Relaxed structures: Y2C

Biaxial strain was applied to Y2C in the (10-10) plane. Positive strain is tensile. The atoms and the rest of the lattice relaxed, so that the only stress is the imposed one.

Y2C (R-3m), -1.5% biaxial strain in the (10-10) plane, relaxed in r2SCAN (VASP):
{"group": "C2/m", "cell": {"a": 6.314, "b": 3.566, "c": 6.39, "beta": 109.38}, "sites": [["C", "2a", 0, 0, 0], ["Y", "4i", 0.2419, 0.5, 0.2228]]}

Y2C (R-3m), -1.5% biaxial strain in the (10-10) plane, relaxed in PBEsol (VASP):
{"group": "C2/m", "cell": {"a": 6.216, "b": 3.508, "c": 6.338, "beta": 108.95}, "sites": [["C", "2a", 0, 0, 0], ["Y", "4i", 0.2412, 0.5, 0.2224]]}

Y2C (R-3m), -1.5% biaxial strain in the (10-10) plane, relaxed in BEEF-vdW (VASP):
{"group": "C2/m", "cell": {"a": 6.297, "b": 3.555, "c": 6.36, "beta": 109.33}, "sites": [["C", "2a", 0, 0, 0], ["Y", "4i", 0.2423, 0.5, 0.2243]]}

Y2C (R-3m), -0.75% biaxial strain in the (10-10) plane, relaxed in r2SCAN (VASP):
{"group": "C2/m", "cell": {"a": 6.292, "b": 3.593, "c": 6.428, "beta": 109.11}, "sites": [["C", "2a", 0, 0, 0], ["Y", "4i", 0.2409, 0.5, 0.2215]]}

Y2C (R-3m), -0.75% biaxial strain in the (10-10) plane, relaxed in PBEsol (VASP):
{"group": "C2/m", "cell": {"a": 6.192, "b": 3.535, "c": 6.379, "beta": 108.78}, "sites": [["C", "2a", 0, 0, 0], ["Y", "4i", 0.2404, 0.5, 0.221]]}

Y2C (R-3m), -0.75% biaxial strain in the (10-10) plane, relaxed in BEEF-vdW (VASP):
{"group": "C2/m", "cell": {"a": 6.274, "b": 3.582, "c": 6.399, "beta": 109.09}, "sites": [["C", "2a", 0, 0, 0], ["Y", "4i", 0.2414, 0.5, 0.223]]}

Y2C (R-3m), +0.75% biaxial strain in the (10-10) plane, relaxed in r2SCAN (VASP):
{"group": "C2/m", "cell": {"a": 6.249, "b": 3.647, "c": 6.506, "beta": 108.61}, "sites": [["C", "2a", 0, 0, 0], ["Y", "4i", 0.2393, 0.5, 0.2189]]}

Y2C (R-3m), +0.75% biaxial strain in the (10-10) plane, relaxed in PBEsol (VASP):
{"group": "C2/m", "cell": {"a": 6.145, "b": 3.588, "c": 6.467, "beta": 108.55}, "sites": [["C", "2a", 0, 0, 0], ["Y", "4i", 0.2393, 0.5, 0.2182]]}

Y2C (R-3m), +0.75% biaxial strain in the (10-10) plane, relaxed in BEEF-vdW (VASP):
{"group": "C2/m", "cell": {"a": 6.229, "b": 3.636, "c": 6.48, "beta": 108.68}, "sites": [["C", "2a", 0, 0, 0], ["Y", "4i", 0.2398, 0.5, 0.2204]]}

Y2C (R-3m), +1.5% biaxial strain in the (10-10) plane, relaxed in r2SCAN (VASP):
{"group": "C2/m", "cell": {"a": 6.227, "b": 3.675, "c": 6.546, "beta": 108.38}, "sites": [["C", "2a", 0, 0, 0], ["Y", "4i", 0.2385, 0.5, 0.2176]]}

Y2C (R-3m), +1.5% biaxial strain in the (10-10) plane, relaxed in PBEsol (VASP):
{"group": "C2/m", "cell": {"a": 6.121, "b": 3.615, "c": 6.512, "beta": 108.47}, "sites": [["C", "2a", 0, 0, 0], ["Y", "4i", 0.2389, 0.5, 0.2168]]}

Y2C (R-3m), +1.5% biaxial strain in the (10-10) plane, relaxed in BEEF-vdW (VASP):
{"group": "C2/m", "cell": {"a": 6.206, "b": 3.663, "c": 6.521, "beta": 108.49}, "sites": [["C", "2a", 0, 0, 0], ["Y", "4i", 0.2392, 0.5, 0.219]]}

Y2C (R-3m), +1.5% biaxial strain in the (10-10) plane, other dimensions held, relaxed in r2SCAN (VASP):
{"group": "C2/m", "cell": {"a": 6.27, "b": 3.675, "c": 6.554, "beta": 108.6}, "sites": [["C", "2a", 0, 0, 0], ["Y", "4i", 0.2389, 0.5, 0.2174]]}

Y2C (R-3m), +1.5% biaxial strain in the (10-10) plane, other dimensions held, relaxed in PBEsol (VASP):
{"group": "C2/m", "cell": {"a": 6.168, "b": 3.615, "c": 6.51, "beta": 108.41}, "sites": [["C", "2a", 0, 0, 0], ["Y", "4i", 0.2384, 0.5, 0.2164]]}

Y2C (R-3m), +1.5% biaxial strain in the (10-10) plane, other dimensions held, relaxed in BEEF-vdW (VASP):
{"group": "C2/m", "cell": {"a": 6.251, "b": 3.663, "c": 6.526, "beta": 108.62}, "sites": [["C", "2a", 0, 0, 0], ["Y", "4i", 0.2393, 0.5, 0.2187]]}
